Crystal record: LuNi9Hg2 (P4/mbm)

The starting structure is that of SmCu9In2 (P4/mbm), with Cu replaced by Ni, Sm replaced by Lu, and In replaced by Hg.

VASP relaxed the atoms and the lattice in PBE, with PBE PAW potentials (Ni_pv, Lu_3, Hg), a 520 eV cutoff, Gaussian smearing of 0.1 eV and 3×3×6 k-points along the computed cell's own vectors. The spins are collinear and spin–orbit coupling is left out, so no moment has an orbital part. An atom's moment is the part within a sphere round it, so the atoms' moments needn't add up to the cell's.

Computing times, on virtual CPUs of a shared server
Method | k-points | Work | Runs | Total CPU time
PBE (VASP) | 3×3×6 | 1 cell of 24 atoms, relaxed | 2 | 1.9 h
A total includes any relaxation, mostly from another method's geometry, and further runs for band edges, spin states, other properties or references, whose cells and meshes can differ.

The PBE formation energy is against the pure elements, each relaxed by the same method, and has no fitted corrections. In a test on known compounds, such values lay typically 0.05 eV per atom from measured enthalpies, and over 0.18 in one case of ten. It doesn't show whether the crystal is stable against other compounds.

The crystal is tetragonal, P4/mbm (No. 127), with a = 8.200 Å, c = 4.829 Å. These and the sites are of the conventional cell, and the computed one has 24 atoms.

Element | Site | Position | Spin moment in PBE (μB)
Ni | 2c | 0, 1/2, 1/2 | 0.37
Ni | 8j | 0.0625, 0.2040, 1/2 | 0.41
Ni | 8k | 0.3228, 0.1772, 0.2508 | 0.38
Lu | 2a | 0, 0, 0 | −0.06
Hg | 4g | 0.1246, 0.3754, 0 | −0.01

Property | Method and value
Net spin moment of the 24-atom cell | PBE gives 6.48 μB
Formation energy | PBE gives −0.085 eV/atom
Volume | PBE gives 13.53 Å³ per atom

In PBE the state given has parallel spins, and no gap or one of under 0.1 eV. Its spins started with sizes of 1.5 μB on Ni. The crystal was relaxed from a start with parallel spins. No other order was tried, so the true one is left open. The relaxation kept the symmetry of the atoms and their starting spins. Any distortions of under 0.02 Å were then averaged out.